Relaxed structures: HfCu4Zn

In HfCu4Zn, a fraction x of the Cu atoms was replaced by Mn. Every composition used one cell of 6 atoms with 4 of these sites, and the atoms and the lattice relaxed.

HfCu4Zn (F-43m), relaxed in vdW-DF2 (VASP):
{"group": "F-43m", "cell": {"a": 7.112}, "sites": [["Cu", "16e", 0.1248, 0.1248, 0.6248], ["Hf", "4a", 0, 0, 0], ["Zn", "4c", 0.25, 0.25, 0.25]]}

HfMnCu3Zn (R3m), spin-polarized, not the ground state, relaxed in PBEsol (our DFT code):
{"group": "R3m", "cell": {"a": 4.841, "c": 11.972}, "sites": [["Cu", "9b", 0.1667, 0.3335, 0.4586], ["Hf", "3a", 0, 0, 0.9964], ["Mn", "3a", 0, 0, 0.6243], ["Zn", "3a", 0, 0, 0.2535]]}

HfMnCu3Zn (R3m), spin-polarized, not the ground state, relaxed in vdW-DF2 (VASP):
{"group": "R3m", "cell": {"a": 5.042, "c": 12.493}, "sites": [["Cu", "9b", 0.1669, 0.3339, 0.4587], ["Hf", "3a", 0, 0, 0.9935], ["Mn", "3a", 0, 0, 0.6249], ["Zn", "3a", 0, 0, 0.2556]]}

HfMnCu3Zn (R3m), spin-polarized, not the ground state, relaxed in HSE06 (our DFT code):
{"group": "R3m", "cell": {"a": 5.009, "c": 12.281}, "sites": [["Cu", "9b", 0.1673, 0.3347, 0.457], ["Hf", "3a", 0, 0, 0.004], ["Mn", "3a", 0, 0, 0.6217], ["Zn", "3a", 0, 0, 0.2533]]}

HfMn2Cu2Zn (Imm2), relaxed in PBEsol (our DFT code):
{"group": "Imm2", "cell": {"a": 4.391, "b": 4.861, "c": 7.312}, "sites": [["Cu", "4d", 0, 0.2439, 0.3701], ["Hf", "2a", 0, 0, 0.0022], ["Mn", "4c", 0.2371, 0.5, 0.1207], ["Zn", "2b", 0, 0.5, 0.7662]]}

HfMn2Cu2Zn (Imm2), relaxed in vdW-DF2 (VASP):
{"group": "Imm2", "cell": {"a": 4.551, "b": 5.02, "c": 7.631}, "sites": [["Cu", "4d", 0, 0.2449, 0.3711], ["Hf", "2a", 0, 0, 0.0018], ["Mn", "4c", 0.2361, 0.5, 0.121], ["Zn", "2b", 0, 0.5, 0.764]]}

HfMn2Cu2Zn (Imm2), relaxed in HSE06 (our DFT code):
{"group": "Imm2", "cell": {"a": 4.379, "b": 4.889, "c": 7.473}, "sites": [["Cu", "4d", 0, 0.2443, 0.368], ["Hf", "2a", 0, 0, 0.0045], ["Mn", "4c", 0.2339, 0.5, 0.1185], ["Zn", "2b", 0, 0.5, 0.7725]]}

HfMn3CuZn (R3m), relaxed in PBEsol (our DFT code):
{"group": "R3m", "cell": {"a": 4.634, "c": 12.33}, "sites": [["Cu", "3a", 0, 0, 0.6249], ["Hf", "3a", 0, 0, 0.0022], ["Mn", "9b", 0.1676, 0.3352, 0.4601], ["Zn", "3a", 0, 0, 0.2426]]}

HfMn3CuZn (R3m), relaxed in vdW-DF2 (VASP):
{"group": "R3m", "cell": {"a": 4.785, "c": 12.825}, "sites": [["Cu", "3a", 0, 0, 0.6252], ["Hf", "3a", 0, 0, 0.0035], ["Mn", "9b", 0.1683, 0.3366, 0.4602], ["Zn", "3a", 0, 0, 0.2408]]}

HfMn3CuZn (R3m), relaxed in HSE06 (our DFT code):
{"group": "R3m", "cell": {"a": 4.635, "c": 12.601}, "sites": [["Cu", "3a", 0, 0, 0.6243], ["Hf", "3a", 0, 0, 0.0039], ["Mn", "9b", 0.1707, 0.3413, 0.4604], ["Zn", "3a", 0, 0, 0.2406]]}

HfMn4Zn (F-43m), relaxed in vdW-DF2 (VASP):
{"group": "F-43m", "cell": {"a": 6.918}, "sites": [["Hf", "4a", 0, 0, 0], ["Mn", "16e", 0.1241, 0.1241, 0.6241], ["Zn", "4c", 0.25, 0.25, 0.25]]}

HfMn4Zn (F-43m), relaxed in HSE06 (our DFT code):
{"group": "F-43m", "cell": {"a": 6.721}, "sites": [["Hf", "4a", 0, 0, 0], ["Mn", "16e", 0.1261, 0.1261, 0.6261], ["Zn", "4c", 0.25, 0.25, 0.25]]}
